Relaxed structures: HfSSe

Sheets with different numbers of (100) layers were taken from layered HfSSe, stacked as in the bulk. Indices refer to the conventional cell of the ordered crystal (C2/m). On the hexagonal axes of the simpler crystal in which S and Se aren't told apart, (100) is of the type {0001}. Each sheet stands free in vacuum, and its atoms and in-plane lattice relaxed.

HfSSe (C2/m), relaxed in r2SCAN+D3(BJ):
{"group": "C2/m", "cell": {"a": 25.02, "b": 3.694, "c": 6.381, "beta": 103.67}, "sites": [["Hf", "2a", 0, 0, 0], ["Hf", "2d", 0, 0.5, 0.5], ["Hf", "4i", 0.2498, 0, 0.2544], ["S", "4i", 0.0574, 0.5, 0.886], ["S", "4i", 0.1921, 0.5, 0.3608], ["Se", "4i", 0.0656, 0, 0.395], ["Se", "4i", 0.1849, 0, 0.8579]]}

HfSSe (C2/m), relaxed in rVV10:
{"group": "C2/m", "cell": {"a": 24.957, "b": 3.736, "c": 6.45, "beta": 103.74}, "sites": [["Hf", "2a", 0, 0, 0], ["Hf", "2d", 0, 0.5, 0.5], ["Hf", "4i", 0.2496, 0, 0.2542], ["S", "4i", 0.0583, 0.5, 0.8864], ["S", "4i", 0.1912, 0.5, 0.3603], ["Se", "4i", 0.0672, 0, 0.3959], ["Se", "4i", 0.1834, 0, 0.8571]]}

A sheet of HfSSe (C2/m), 1 layer, relaxed in r2SCAN+D3(BJ):
6
Lattice="6.3959 0 0 0 3.6978 0 0 0 16.2574" pbc="T T F"
Se 2.138 0 6.529
S 5.324 1.849 6.735
Hf 0 0 8.129
Hf 3.198 1.849 8.129
S 1.072 1.849 9.522
Se 4.258 0 9.728

A sheet of HfSSe (C2/m), 1 layer, relaxed in rVV10:
6
Lattice="6.4563 0 0 0 3.7334 0 0 0 16.2574" pbc="T T F"
Se 2.159 0 6.498
S 5.374 1.867 6.719
Hf 0 0 8.129
Hf 3.228 1.867 8.129
S 1.082 1.867 9.538
Se 4.298 0 9.759

A sheet of HfSSe (C2/m), 2 layers, relaxed in r2SCAN+D3(BJ):
12
Lattice="6.3894 0 0 0 3.6955 0 0 0 22.307" pbc="T T F"
Se 2.129 0 6.512
S 5.312 1.848 6.718
Hf 6.383 0 8.11
Hf 3.186 1.848 8.114
S 1.061 1.848 9.508
Se 4.247 0 9.708
Se 2 0 12.624
S 5.219 1.848 12.801
Hf 6.242 0 14.202
Hf 3.104 1.848 14.214
S 4.129 0 15.613
Se 0.955 1.848 15.797

A sheet of HfSSe (C2/m), 2 layers, relaxed in rVV10:
12
Lattice="6.4535 0 0 0 3.7335 0 0 0 22.307" pbc="T T F"
Se 2.151 0 6.487
S 5.365 1.867 6.709
Hf 6.448 0 8.116
Hf 3.218 1.867 8.121
S 1.073 1.867 9.533
Se 4.29 0 9.747
Se 2.019 0 12.585
S 5.272 1.867 12.775
Hf 6.304 0 14.191
Hf 3.134 1.867 14.212
S 4.169 0 15.622
Se 0.964 1.867 15.821

A sheet of HfSSe (C2/m), 3 layers, relaxed in r2SCAN+D3(BJ):
18
Lattice="6.3866 0 0 0 3.6941 0 0 0 28.3824" pbc="T T F"
Se 2.121 0 6.506
S 5.302 1.847 6.712
Hf 6.373 0 8.104
Hf 3.178 1.847 8.108
S 1.053 1.847 9.503
Se 4.238 0 9.702
Se 1.992 0 12.608
S 5.209 1.847 12.784
Hf 6.231 0 14.187
Hf 3.096 1.847 14.196
S 4.118 0 15.599
Se 0.948 1.847 15.774
Se 5.088 1.847 18.681
S 1.886 0 18.879
Hf 6.149 0 20.274
Hf 2.954 1.847 20.278
S 4.024 0 21.671
Se 0.819 1.847 21.877

A sheet of HfSSe (C2/m), 3 layers, relaxed in rVV10:
18
Lattice="6.4536 0 0 0 3.733 0 0 0 28.3824" pbc="T T F"
Se 2.144 0 6.497
S 5.359 1.866 6.719
Hf 6.442 0 8.126
Hf 3.212 1.866 8.131
S 1.067 1.866 9.544
Se 4.284 0 9.757
Se 2.011 0 12.576
S 5.264 1.866 12.765
Hf 6.296 0 14.183
Hf 3.128 1.866 14.2
S 4.16 0 15.618
Se 0.959 1.866 15.807
Se 5.14 1.866 18.626
S 1.904 0 18.839
Hf 6.212 0 20.251
Hf 2.983 1.866 20.256
S 4.065 0 21.663
Se 0.826 1.866 21.886

A sheet of HfSSe (C2/m), 5 layers, relaxed in r2SCAN+D3(BJ):
30
Lattice="6.3844 0 0 0 3.6935 0 0 0 40.5075" pbc="T T F"
Se 2.12 0 6.494
S 5.3 1.847 6.701
Hf 6.371 0 8.094
Hf 3.177 1.847 8.097
S 1.053 1.847 9.493
Se 4.237 0 9.692
Se 1.983 0 12.593
S 5.2 1.847 12.769
Hf 6.221 0 14.172
Hf 3.087 1.847 14.181
S 4.108 0 15.584
Se 0.941 1.847 15.76
Se 5.072 1.847 18.658
S 1.871 0 18.858
Hf 6.131 0 20.254
Hf 2.939 1.847 20.254
S 4.007 0 21.65
Se 0.806 1.847 21.849
Se 4.937 1.847 24.748
S 1.769 0 24.924
Hf 6.041 0 26.336
Hf 2.791 1.847 26.327
S 0.678 1.847 27.739
Se 3.895 0 27.915
Se 1.641 0 30.816
S 4.825 1.847 31.015
Hf 5.891 0 32.414
Hf 2.701 1.847 32.41
S 0.577 1.847 33.807
Se 3.758 0 34.013

A sheet of HfSSe (C2/m), 5 layers, relaxed in rVV10:
30
Lattice="6.4521 0 0 0 3.7326 0 0 0 40.5075" pbc="T T F"
Se 2.139 0 6.486
S 5.353 1.866 6.708
Hf 6.435 0 8.115
Hf 3.207 1.866 8.12
S 1.061 1.866 9.533
Se 4.278 0 9.746
Se 1.999 0 12.573
S 5.251 1.866 12.763
Hf 6.283 0 14.181
Hf 3.115 1.866 14.198
S 4.147 0 15.616
Se 0.947 1.866 15.805
Se 5.125 1.866 18.625
S 1.891 0 18.839
Hf 6.196 0 20.254
Hf 2.97 1.866 20.254
S 4.049 0 21.668
Se 0.815 1.866 21.882
Se 4.993 1.866 24.702
S 1.793 0 24.891
Hf 6.109 0 26.327
Hf 2.825 1.866 26.309
S 0.689 1.866 27.745
Se 3.941 0 27.934
Se 1.661 0 30.761
S 4.878 1.866 30.975
Hf 5.957 0 32.392
Hf 2.733 1.866 32.388
S 0.587 1.866 33.8
Se 3.801 0 34.022
